Relaxed structures: FePt2Ni

A uniaxial stress strained FePt2Ni along [001]. Positive strain is tensile. The atoms and the rest of the lattice relaxed, so that the only stress is the imposed one.

FePt2Ni (P4/mmm), spin-polarized, relaxed in rev-vdW-DF2 (VASP):
{"group": "P4/mmm", "cell": {"a": 3.846, "c": 3.649}, "sites": [["Fe", "1a", 0, 0, 0], ["Ni", "1c", 0.5, 0.5, 0], ["Pt", "2e", 0, 0.5, 0.5]]}

FePt2Ni (P4/mmm), spin-polarized, relaxed in OFR2 (VASP):
{"group": "P4/mmm", "cell": {"a": 3.827, "c": 3.623}, "sites": [["Fe", "1a", 0, 0, 0], ["Ni", "1c", 0.5, 0.5, 0], ["Pt", "2e", 0, 0.5, 0.5]]}

FePt2Ni (P4/mmm), -0.75% uniaxial strain along [001], spin-polarized, relaxed in r2SCAN (our DFT code):
{"group": "P4/mmm", "cell": {"a": 3.865, "c": 3.613}, "sites": [["Fe", "1a", 0, 0, 0], ["Ni", "1c", 0.5, 0.5, 0], ["Pt", "2e", 0, 0.5, 0.5]]}

FePt2Ni (P4/mmm), -0.75% uniaxial strain along [001], spin-polarized, relaxed in PBEsol (our DFT code):
{"group": "P4/mmm", "cell": {"a": 3.825, "c": 3.6}, "sites": [["Fe", "1a", 0, 0, 0], ["Ni", "1c", 0.5, 0.5, 0], ["Pt", "2e", 0, 0.5, 0.5]]}

FePt2Ni (P4/mmm), -0.75% uniaxial strain along [001], spin-polarized, relaxed in rev-vdW-DF2 (VASP):
{"group": "P4/mmm", "cell": {"a": 3.856, "c": 3.622}, "sites": [["Fe", "1a", 0, 0, 0], ["Ni", "1c", 0.5, 0.5, 0], ["Pt", "2e", 0, 0.5, 0.5]]}

FePt2Ni (P4/mmm), -0.75% uniaxial strain along [001], spin-polarized, relaxed in OFR2 (VASP):
{"group": "P4/mmm", "cell": {"a": 3.838, "c": 3.596}, "sites": [["Fe", "1a", 0, 0, 0], ["Ni", "1c", 0.5, 0.5, 0], ["Pt", "2e", 0, 0.5, 0.5]]}

FePt2Ni (P4/mmm), -0.75% uniaxial strain along [001], spin-polarized, relaxed in HSE06 (our DFT code):
{"group": "P4/mmm", "cell": {"a": 3.894, "c": 3.625}, "sites": [["Fe", "1a", 0, 0, 0], ["Ni", "1c", 0.5, 0.5, 0], ["Pt", "2e", 0, 0.5, 0.5]]}

FePt2Ni (P4/mmm), -0.75% uniaxial strain along [001], spin-polarized, relaxed in HSEsol (our DFT code):
{"group": "P4/mmm", "cell": {"a": 3.853, "c": 3.596}, "sites": [["Fe", "1a", 0, 0, 0], ["Ni", "1c", 0.5, 0.5, 0], ["Pt", "2e", 0, 0.5, 0.5]]}

FePt2Ni (P4/mmm), -1.5% uniaxial strain along [001], spin-polarized, relaxed in r2SCAN (our DFT code):
{"group": "P4/mmm", "cell": {"a": 3.876, "c": 3.586}, "sites": [["Fe", "1a", 0, 0, 0], ["Ni", "1c", 0.5, 0.5, 0], ["Pt", "2e", 0, 0.5, 0.5]]}

FePt2Ni (P4/mmm), -1.5% uniaxial strain along [001], spin-polarized, relaxed in PBEsol (our DFT code):
{"group": "P4/mmm", "cell": {"a": 3.835, "c": 3.572}, "sites": [["Fe", "1a", 0, 0, 0], ["Ni", "1c", 0.5, 0.5, 0], ["Pt", "2e", 0, 0.5, 0.5]]}

FePt2Ni (P4/mmm), -1.5% uniaxial strain along [001], spin-polarized, relaxed in rev-vdW-DF2 (VASP):
{"group": "P4/mmm", "cell": {"a": 3.867, "c": 3.595}, "sites": [["Fe", "1a", 0, 0, 0], ["Ni", "1c", 0.5, 0.5, 0], ["Pt", "2e", 0, 0.5, 0.5]]}

FePt2Ni (P4/mmm), -1.5% uniaxial strain along [001], spin-polarized, relaxed in OFR2 (VASP):
{"group": "P4/mmm", "cell": {"a": 3.849, "c": 3.569}, "sites": [["Fe", "1a", 0, 0, 0], ["Ni", "1c", 0.5, 0.5, 0], ["Pt", "2e", 0, 0.5, 0.5]]}

FePt2Ni (P4/mmm), -1.5% uniaxial strain along [001], spin-polarized, relaxed in HSE06 (our DFT code):
{"group": "P4/mmm", "cell": {"a": 3.904, "c": 3.598}, "sites": [["Fe", "1a", 0, 0, 0], ["Ni", "1c", 0.5, 0.5, 0], ["Pt", "2e", 0, 0.5, 0.5]]}

FePt2Ni (P4/mmm), -1.5% uniaxial strain along [001], spin-polarized, relaxed in HSEsol (our DFT code):
{"group": "P4/mmm", "cell": {"a": 3.863, "c": 3.569}, "sites": [["Fe", "1a", 0, 0, 0], ["Ni", "1c", 0.5, 0.5, 0], ["Pt", "2e", 0, 0.5, 0.5]]}

FePt2Ni (P4/mmm), -2.25% uniaxial strain along [001], spin-polarized, relaxed in r2SCAN (our DFT code):
{"group": "P4/mmm", "cell": {"a": 3.886, "c": 3.559}, "sites": [["Fe", "1a", 0, 0, 0], ["Ni", "1c", 0.5, 0.5, 0], ["Pt", "2e", 0, 0.5, 0.5]]}

FePt2Ni (P4/mmm), -2.25% uniaxial strain along [001], spin-polarized, relaxed in PBEsol (our DFT code):
{"group": "P4/mmm", "cell": {"a": 3.846, "c": 3.545}, "sites": [["Fe", "1a", 0, 0, 0], ["Ni", "1c", 0.5, 0.5, 0], ["Pt", "2e", 0, 0.5, 0.5]]}

FePt2Ni (P4/mmm), -2.25% uniaxial strain along [001], spin-polarized, relaxed in rev-vdW-DF2 (VASP):
{"group": "P4/mmm", "cell": {"a": 3.878, "c": 3.567}, "sites": [["Fe", "1a", 0, 0, 0], ["Ni", "1c", 0.5, 0.5, 0], ["Pt", "2e", 0, 0.5, 0.5]]}

FePt2Ni (P4/mmm), -2.25% uniaxial strain along [001], spin-polarized, relaxed in OFR2 (VASP):
{"group": "P4/mmm", "cell": {"a": 3.86, "c": 3.542}, "sites": [["Fe", "1a", 0, 0, 0], ["Ni", "1c", 0.5, 0.5, 0], ["Pt", "2e", 0, 0.5, 0.5]]}

FePt2Ni (P4/mmm), -2.25% uniaxial strain along [001], spin-polarized, relaxed in HSE06 (our DFT code):
{"group": "P4/mmm", "cell": {"a": 3.914, "c": 3.571}, "sites": [["Fe", "1a", 0, 0, 0], ["Ni", "1c", 0.5, 0.5, 0], ["Pt", "2e", 0, 0.5, 0.5]]}

FePt2Ni (P4/mmm), -2.25% uniaxial strain along [001], spin-polarized, relaxed in HSEsol (our DFT code):
{"group": "P4/mmm", "cell": {"a": 3.873, "c": 3.542}, "sites": [["Fe", "1a", 0, 0, 0], ["Ni", "1c", 0.5, 0.5, 0], ["Pt", "2e", 0, 0.5, 0.5]]}

FePt2Ni (P4/mmm), -2.25% uniaxial strain along [001], other dimensions held, spin-polarized, relaxed in r2SCAN (our DFT code):
{"group": "P4/mmm", "cell": {"a": 3.854, "c": 3.559}, "sites": [["Fe", "1a", 0, 0, 0], ["Ni", "1c", 0.5, 0.5, 0], ["Pt", "2e", 0, 0.5, 0.5]]}

FePt2Ni (P4/mmm), -2.25% uniaxial strain along [001], other dimensions held, spin-polarized, relaxed in PBEsol (our DFT code):
{"group": "P4/mmm", "cell": {"a": 3.815, "c": 3.545}, "sites": [["Fe", "1a", 0, 0, 0], ["Ni", "1c", 0.5, 0.5, 0], ["Pt", "2e", 0, 0.5, 0.5]]}

FePt2Ni (P4/mmm), -2.25% uniaxial strain along [001], other dimensions held, spin-polarized, relaxed in rev-vdW-DF2 (VASP):
{"group": "P4/mmm", "cell": {"a": 3.846, "c": 3.567}, "sites": [["Fe", "1a", 0, 0, 0], ["Ni", "1c", 0.5, 0.5, 0], ["Pt", "2e", 0, 0.5, 0.5]]}

FePt2Ni (P4/mmm), -2.25% uniaxial strain along [001], other dimensions held, spin-polarized, relaxed in OFR2 (VASP):
{"group": "P4/mmm", "cell": {"a": 3.827, "c": 3.542}, "sites": [["Fe", "1a", 0, 0, 0], ["Ni", "1c", 0.5, 0.5, 0], ["Pt", "2e", 0, 0.5, 0.5]]}

FePt2Ni (P4/mmm), -2.25% uniaxial strain along [001], other dimensions held, spin-polarized, relaxed in HSE06 (our DFT code):
{"group": "P4/mmm", "cell": {"a": 3.884, "c": 3.571}, "sites": [["Fe", "1a", 0, 0, 0], ["Ni", "1c", 0.5, 0.5, 0], ["Pt", "2e", 0, 0.5, 0.5]]}

FePt2Ni (P4/mmm), -2.25% uniaxial strain along [001], other dimensions held, spin-polarized, relaxed in HSEsol (our DFT code):
{"group": "P4/mmm", "cell": {"a": 3.843, "c": 3.542}, "sites": [["Fe", "1a", 0, 0, 0], ["Ni", "1c", 0.5, 0.5, 0], ["Pt", "2e", 0, 0.5, 0.5]]}
